Computed properties of Ir4Bi4Te3S (R3)

Ir4Bi4Te3S was built from IrBiTe (P213) by replacing 25% of the Te by S in an ordered pattern.

HSE06: hybrid DFT (VASP), gave the structure
r2SCAN: meta-GGA DFT (VASP), relaxed for itself
PET-OMAD-S: machine-learned potential, relaxed for itself

Computing times, on virtual CPUs of a shared AMD EPYC server
Method | k-points | One run
HSE06 (VASP) | 3×3×3 | not given
r2SCAN (VASP) | 4×4×4 | not given
MS2 (VASP) | 4×4×4 | not given
TASK (GPAW) | 4×4×4 | 96 s on 4 CPUs
M06-HF (VASP) | 2×2×2 | not given
PET-OMAD-S | n/a | under 1 s on 1 CPU
One run is the wall time to compute the 12-atom cell from scratch, at fixed geometry with those k-points, plus any analysis of its bands, orbitals and charges, which differs between methods. Semilocal runs correct the energies, forces and stresses of HSE06 (VASP) for a coarse k-mesh, and a single run's time leaves them out.

Spin-orbit coupling is left out of the properties listed below, though the crystal holds Bi, Ir and Te. The formation energy's elemental references include the S8 molecule. The HSE06 k-mesh is coarse, which can put its gap about 0.05 eV off.

The crystal is trigonal (R3). Its primitive cell in extended XYZ format, in Å:
12
Lattice="6.4437 0.0327 0.0327 0.0327 6.4437 0.0327 0.0327 0.0327 6.4437" pbc="T T T"
S 4.031 4.031 4.031
Te 5.664 2.46 0.843
Te 0.843 5.664 2.46
Te 2.46 0.843 5.664
Ir 0.055 0.055 0.055
Ir 3.242 6.359 3.339
Ir 3.339 3.242 6.359
Ir 6.359 3.339 3.242
Bi 2.457 2.457 2.457
Bi 0.892 4.118 5.596
Bi 5.596 0.892 4.118
Bi 4.118 5.596 0.892

Band gap (eV): HSE06 gives 0.62, r2SCAN gives 0.22
Formation energy (eV/atom): HSE06 gives −0.375, r2SCAN gives −0.270, PET-OMAD-S gives −0.203
Volume per atom (Å³): HSE06 gives 22.29, r2SCAN gives 22.77, PET-OMAD-S gives 22.33
Bulk modulus (GPa): PET-OMAD-S gives 121

In HSE06 the gap is indirect. M06-HF typically makes a semiconductor's gap 4.5 eV too wide. The hybrid M06-HF in the program VASP disagrees on the band gap, giving 4.89 eV.

At 0 K, PET-OMAD-S finds no imaginary vibration at the zone centre. Its HSE06 energy of mixing from IrBiTe and IrBiS in the P213 structure is +44 meV/atom.